Relaxed structures: Fe3Co3PdNi9

One point defect at a time was put into Fe3Co3PdNi9: Co vacancy (next to 1 Co, 2 Fe, 7 Ni and 2 Pd); Ni vacancy (site 4 of 9); Fe-on-Ni antisite (site 6 of 9). The perfect cell has 32 atoms. Its lattice was held, and the atoms relaxed.

Fe3Co3PdNi9 (Pm), spin-polarized, relaxed in r2SCAN:
{"group": "Pm", "cell": {"a": 7.035, "b": 3.537, "c": 7.15, "beta": 90.17}, "sites": [["Co", "1a", 0.7513, 0, 0.2532], ["Co", "1b", 0.2608, 0.5, 0.9991], ["Co", "1b", 0.9932, 0.5, 0.2561], ["Fe", "1a", 0.4992, 0, 0], ["Fe", "1b", 0.2496, 0.5, 0.4993], ["Fe", "1b", 0.7507, 0.5, 0.5006], ["Ni", "1a", 0.0003, 0, 0.5038], ["Ni", "1a", 0.2517, 0, 0.2575], ["Ni", "1a", 0.2542, 0, 0.7429], ["Ni", "1a", 0.5014, 0, 0.4992], ["Ni", "1a", 0.7461, 0, 0.7445], ["Ni", "1b", 0.0023, 0.5, 0.7412], ["Ni", "1b", 0.4978, 0.5, 0.2542], ["Ni", "1b", 0.4993, 0.5, 0.7463], ["Ni", "1b", 0.7402, 0.5, 0.0047], ["Pd", "1a", 0.0017, 0, 0.9973]]}

Fe3Co3PdNi9 (Pm), spin-polarized, relaxed in PBEsol:
{"group": "Pm", "cell": {"a": 6.997, "b": 3.52, "c": 7.045, "beta": 90.1}, "sites": [["Co", "1a", 0.7478, 0, 0.2547], ["Co", "1b", 0.2598, 0.5, 0.0005], ["Co", "1b", 0.9973, 0.5, 0.2576], ["Fe", "1a", 0.4991, 0, 0.9999], ["Fe", "1b", 0.2503, 0.5, 0.4994], ["Fe", "1b", 0.75, 0.5, 0.4994], ["Ni", "1a", 0.0016, 0, 0.5007], ["Ni", "1a", 0.2529, 0, 0.2542], ["Ni", "1a", 0.2541, 0, 0.7456], ["Ni", "1a", 0.5009, 0, 0.4994], ["Ni", "1a", 0.7462, 0, 0.7446], ["Ni", "1b", 0.0015, 0.5, 0.7408], ["Ni", "1b", 0.4988, 0.5, 0.2529], ["Ni", "1b", 0.4993, 0.5, 0.747], ["Ni", "1b", 0.7401, 0.5, 0.0035], ["Pd", "1a", 0.0002, 0, 0.9998]]}

A neutral Co vacancy (next to 1 Co, 2 Fe, 7 Ni and 2 Pd) in Fe3Co3PdNi9 (Pm), 32-atom cell, spin-polarized, relaxed in r2SCAN:
31
Lattice="0 -7.0739 0 7.1495 0 0.0092 0.0116 3.5369 7.0351" pbc="T T T"
Ni 3.601 -7.042 0.027
Co 1.78 -5.305 0.022
Ni 3.601 -3.569 0.027
Co 1.878 -1.768 0.111
Ni 0.021 -5.305 1.783
Fe 3.582 -5.305 1.769
Co 1.783 -3.54 1.753
Ni 5.358 -3.534 1.791
Ni 0.028 -1.768 1.836
Fe 3.597 -1.768 1.765
Co 1.783 0.003 1.753
Ni 5.358 -0.003 1.791
Ni 3.578 -3.518 3.499
Ni 1.781 -1.768 3.538
Ni 5.387 -1.768 3.536
Ni 3.578 -0.019 3.499
Ni 1.836 1.768 3.528
Ni 5.324 1.768 3.528
Fe 0.007 -3.636 3.586
Fe 0.007 0.099 3.586
Ni 5.292 -3.531 5.249
Co 7.154 -1.768 5.233
Ni 5.292 -0.006 5.249
Ni 1.875 -3.535 5.261
Fe 3.58 -1.768 5.284
Ni 1.875 -0.002 5.261
Fe 3.572 1.768 5.28
Pd 7.142 0.111 6.943
Pd 7.142 3.426 6.943
Ni 5.359 -1.768 7.024
Ni 5.262 1.768 7.04

A neutral Co vacancy (next to 1 Co, 2 Fe, 7 Ni and 2 Pd) in Fe3Co3PdNi9 (Pm), 32-atom cell, spin-polarized, relaxed in PBEsol:
31
Lattice="0 -7.0409 0 7.0453 0 0.0048 0.0071 3.5204 6.9965" pbc="T T T"
Ni 3.529 -7.007 0.012
Co 1.772 -5.281 0.014
Ni 3.529 -3.554 0.012
Co 1.868 -1.76 0.071
Fe 3.528 -1.76 1.746
Ni 0.018 -5.281 1.782
Fe 3.523 -5.281 1.77
Co 1.773 -3.523 1.761
Ni 5.271 -3.519 1.779
Ni 0.024 -1.76 1.83
Co 1.773 0.003 1.761
Ni 5.271 -0.001 1.779
Fe 0.004 -3.586 3.548
Ni 3.521 -3.511 3.482
Ni 1.76 -1.76 3.505
Ni 5.296 -1.76 3.508
Ni 3.521 -0.009 3.482
Fe 0.004 0.066 3.548
Ni 1.785 1.76 3.512
Ni 5.264 1.76 3.519
Ni 1.821 -3.517 5.222
Ni 5.232 -3.511 5.22
Co 0.009 -1.76 5.206
Fe 3.523 -1.76 5.246
Ni 1.821 -0.003 5.222
Ni 5.232 -0.01 5.22
Fe 3.519 1.76 5.245
Pd 7.051 0.098 6.924
Pd 7.051 3.423 6.924
Ni 5.268 -1.76 6.988
Ni 5.18 1.76 6.998

A neutral Ni vacancy (site 4 of 9) in Fe3Co3PdNi9 (Pm), 32-atom cell, spin-polarized, relaxed in r2SCAN:
31
Lattice="0 -7.0739 0 7.1495 0 0.0092 0.0116 3.5369 7.0351" pbc="T T T"
Pd 7.139 -6.967 0.077
Pd 7.139 -3.644 0.077
Co 1.792 -1.768 0.052
Fe 3.586 -5.305 1.76
Co 1.835 -3.507 1.773
Ni 5.299 -3.534 1.793
Ni 0.019 -1.768 1.815
Fe 3.59 -1.768 1.753
Co 1.835 -0.03 1.773
Ni 5.299 -0.003 1.793
Fe 7.146 -3.63 3.477
Ni 3.577 -3.526 3.526
Ni 1.783 -1.768 3.526
Ni 5.371 -1.768 3.527
Ni 3.577 -0.011 3.526
Fe 7.146 0.093 3.477
Ni 1.838 1.768 3.52
Ni 5.311 1.768 3.537
Co 0.01 -1.768 5.192
Ni 1.822 -3.552 5.265
Ni 5.352 -3.531 5.26
Fe 3.571 -1.768 5.278
Ni 1.822 0.015 5.265
Ni 5.352 -0.006 5.26
Fe 3.585 1.768 5.282
Co 7.146 1.768 5.258
Co 1.917 -1.768 7.007
Ni 5.264 -1.768 7.005
Ni 3.611 0.029 7.016
Ni 5.358 1.768 7.036
Ni 3.611 3.508 7.016

A neutral Ni vacancy (site 4 of 9) in Fe3Co3PdNi9 (Pm), 32-atom cell, spin-polarized, relaxed in PBEsol:
31
Lattice="0 -7.0409 0 7.0453 0 0.0048 0.0071 3.5204 6.9965" pbc="T T T"
Co 1.772 -1.76 0.022
Pd 0.001 -6.938 0.075
Pd 0.001 -3.623 0.075
Fe 3.514 -1.76 1.748
Fe 3.515 -5.281 1.756
Co 1.829 -3.499 1.77
Ni 5.224 -3.524 1.782
Ni 0.024 -1.76 1.804
Co 1.829 -0.021 1.77
Ni 5.224 0.003 1.782
Ni 1.785 -5.281 3.485
Fe 7.047 -3.593 3.451
Ni 3.522 -3.514 3.514
Ni 1.762 -1.76 3.512
Ni 5.287 -1.76 3.503
Ni 3.522 -0.007 3.514
Fe 7.047 0.072 3.451
Ni 5.252 1.76 3.502
Ni 1.769 -3.531 5.23
Ni 5.287 -3.517 5.225
Co 0.009 -1.76 5.166
Fe 3.516 -1.76 5.249
Ni 1.769 0.01 5.23
Ni 5.287 -0.003 5.225
Co 0.006 1.76 5.217
Fe 3.528 1.76 5.239
Co 1.883 -1.76 6.981
Ni 5.18 -1.76 6.98
Ni 3.536 0.032 6.967
Ni 5.269 1.76 6.994
Ni 3.536 3.488 6.967

A neutral Fe-on-Ni antisite (site 6 of 9) in Fe3Co3PdNi9 (Pm), 32-atom cell, spin-polarized, relaxed in r2SCAN:
32
Lattice="0 -7.0739 0 7.1495 0 0.0092 0.0116 3.5369 7.0351" pbc="T T T"
Co 1.835 -5.305 0.025
Ni 5.3 -5.305 0.011
Ni 3.608 -3.535 0.008
Ni 3.608 -0.002 0.008
Co 1.839 -1.768 0.056
Fe 3.539 -5.305 1.728
Co 1.812 -3.531 1.746
Co 1.812 -0.006 1.746
Ni 0.033 -5.305 1.84
Ni 5.338 -3.547 1.803
Ni 0.035 -1.768 1.814
Fe 3.593 -1.768 1.76
Ni 5.338 0.01 1.803
Fe 0.05 -3.49 3.522
Ni 3.569 -3.549 3.515
Ni 1.816 -1.768 3.529
Ni 5.333 -1.768 3.538
Fe 0.05 -0.047 3.522
Ni 3.569 0.012 3.515
Ni 1.826 1.768 3.533
Fe 5.367 1.768 3.525
Co 7.137 -1.768 5.226
Co 7.137 1.768 5.174
Ni 1.845 -3.532 5.268
Ni 5.316 -3.531 5.261
Fe 3.573 -1.768 5.289
Ni 1.845 -0.005 5.268
Ni 5.316 -0.006 5.261
Fe 3.539 1.768 5.313
Pd 7.141 -3.541 7.029
Pd 7.141 0.004 7.029
Ni 5.309 1.768 7.007

A neutral Fe-on-Ni antisite (site 6 of 9) in Fe3Co3PdNi9 (Pm), 32-atom cell, spin-polarized, relaxed in PBEsol:
32
Lattice="0 -7.0409 0 7.0453 0 0.0048 0.0071 3.5204 6.9965" pbc="T T T"
Co 1.823 -5.281 0.001
Ni 5.218 -5.281 0.007
Co 1.821 -1.76 0.031
Fe 3.489 -5.281 1.727
Ni 0.02 -5.281 1.835
Co 1.797 -3.519 1.763
Ni 5.253 -3.525 1.788
Ni 0.024 -1.76 1.805
Fe 3.524 -1.76 1.753
Co 1.797 -0.001 1.763
Ni 5.253 0.005 1.788
Fe 0.036 -3.481 3.501
Ni 3.521 -3.535 3.497
Ni 1.786 -1.76 3.505
Ni 5.266 -1.76 3.509
Fe 0.036 -0.04 3.501
Ni 3.521 0.015 3.497
Ni 1.779 1.76 3.512
Fe 5.279 1.76 3.501
Ni 1.795 -3.519 5.23
Ni 5.254 -3.517 5.227
Fe 3.524 -1.76 5.249
Co 7.047 -1.76 5.194
Ni 1.795 -0.002 5.23
Ni 5.254 -0.004 5.227
Co 7.029 1.76 5.155
Fe 3.498 1.76 5.269
Ni 3.541 -3.522 6.991
Pd 7.05 -3.52 6.997
Ni 3.541 0.002 6.991
Pd 7.05 0 6.997
Ni 5.227 1.76 6.975
